Ca2IrCdC (P4/mmm)

Ca2IrCdC was derived from Ca2IrAgC (P4/mmm) by replacing Ag by Cd.

How was it computed?
Structure relaxed by r2SCAN in our DFT code. Relaxed separately: the hybrid HSE06 (our DFT code), PBEsol (our DFT code) and the machine-learned potential PET-OMat-S.

Computing times, on virtual CPUs of a shared AMD EPYC server
Method | k-points | One run
r2SCAN (our DFT code) | 7×7×9 | 36 s on 1 CPU
r2SCAN (GPAW) | 7×7×9 | not given
PBEsol (our DFT code) | 7×7×9 | 23 s on 1 CPU
SCAN (VASP) | 7×7×9 | not given
HSE06 (our DFT code) | 6×6×7 | 76 s on 2 CPUs
HSEsol (our DFT code) | 6×6×7 | 64 s on 2 CPUs
PET-OMat-S | n/a | under 1 s on 1 CPU
One run is the wall time to compute the 5-atom cell from scratch, at fixed geometry with those k-points, plus any analysis of its bands, orbitals and charges, which differs between methods.

A machine-learned potential finds that this structure, once disturbed, distorts and gains at least 18 meV per atom. The formation energy's elemental references include diamond-cubic C. HSE06 tends to make a metal's bands too wide and its moments too large, so a GGA is often nearer to measurement. The density of states is a broadened average over interpolated bands, and can be 20% or more from the value at the Fermi level itself.

Where are the atoms?
data_Ca2IrCdC
_symmetry_space_group_name_H-M 'P4/mmm'
_symmetry_Int_Tables_number 123
_cell_length_a 5.155
_cell_length_b 5.155
_cell_length_c 3.855
_cell_angle_alpha 90
_cell_angle_beta 90
_cell_angle_gamma 90
loop_
_atom_site_label
_atom_site_fract_x
_atom_site_fract_y
_atom_site_fract_z
C1 0 0 0.5
Ca1 0 0.5 0.5
Cd1 0.5 0.5 0
Ir1 0 0 0

What is known of its stability?
At 0 K, PBEsol finds a vibration that is very soft or unstable, though local-orbital vdW-DF-cx in the program SIESTA finds no imaginary vibration at the zone centre.

What does the calculation predict?
Property | r2SCAN | HSE06 | PBEsol | PET-OMat-S
Formation energy (eV/atom) | −0.405 | −0.331 | −0.303 | −0.336
Volume per atom (Å³) | 20.49 | 20.68 | 19.92 | 20.85
Bulk modulus (GPa) | n/a | 78 | 82 | 74
Density of states at E_F (states/eV per atom) | 0.42 | 0.31 | 0.44 | n/a
Shear modulus (GPa) | n/a | 46 | 47 | 41
Debye temperature from elasticity (K) | n/a | 325 | 325 | 306
Highest phonon at Γ (cm⁻¹) | n/a | 727 | 759 | 739

It has no band gap in r2SCAN. It has none in HSE06 or HSEsol either.